Trigonal SrBaPCl from first principles

This crystal was derived from SrCaPCl (P3m1) by replacing Ca by Ba.

The geometry is from r2SCAN (VASP, 520 eV cutoff) under symmetry constraints. Single-point runs followed with the hybrid HSE06 (Quantum ESPRESSO). Values from PBEsol (VASP) follow a separate relaxation.

Computing times, on virtual CPUs of a shared Intel Xeon server
Method | k-points | One run
r2SCAN (VASP) | 7×7×4 | not given
PBEsol (VASP) | 7×7×4 | not given
MS2 (GPAW) | 7×7×4 | 1.8 min on 2 CPUs
mTASK (VASP) | 7×7×4 | not given
TPSSh (VASP) | 4×4×2 | not given
HSE06 (Quantum ESPRESSO) | 4×4×2 | not given
RPA@r2SCAN (VASP) | n/a | not given
One run is the wall time to compute the 4-atom cell from scratch, at fixed geometry with those k-points, plus any analysis of its bands, orbitals and charges, which differs between methods. The RPA's time for a cell covers about twenty starts of its program, on the primitive cell and several k-meshes, which count as one run.

A machine-learned potential finds that this structure, once disturbed, distorts and gains at least 45 meV per atom. The formation energy's elemental references include orthorhombic P.

Band gap (eV): r2SCAN gives 1.86, HSE06 gives 2.29, PBEsol gives 1.57
Formation energy (eV/atom): r2SCAN gives −1.872, PBEsol gives −1.640
Volume per atom (Å³): r2SCAN gives 36.52, PBEsol gives 35.09
Mean static permittivity: PBEsol gives 10.1
Harmonic-mean electron mass (m_e): r2SCAN gives 0.380, PBEsol gives 0.335
Long-wavelength refractive index: PBEsol gives 2.27

In r2SCAN the gap is indirect; the valence edge is mainly P p. mTASK in the program VASP disagrees on the harmonic-mean electron mass, giving 0.934 m_e.

At 0 K, PBEsol finds almost no stiffness against one strain, though LDA in the program Quantum ESPRESSO finds no imaginary vibration at the zone centre. The RPA's numerical error is about 5 meV per atom in a crystal with a clear gap and 15 in one without, or at times three times that, so it doesn't resolve smaller differences. In RPA@r2SCAN (VASP), at the r2SCAN geometry, this crystal's formation energy from the elements is −1.831 eV/atom.

The crystal is trigonal (P3m1). Its primitive cell in extended XYZ format, in Å:
4
Lattice="4.5655 0 0 -2.2828 3.9539 0 0 0 8.0933" pbc="T T T"
P 2.283 1.318 1.619
Cl 0 2.636 6.377
Ba 0 2.636 3.217
Sr 0 0 8.068

Ba has 1 Cl at 3.16 and 3 P at 3.08 Å; Sr has 3 Cl at 3.13 and 3 P at 3.11 Å.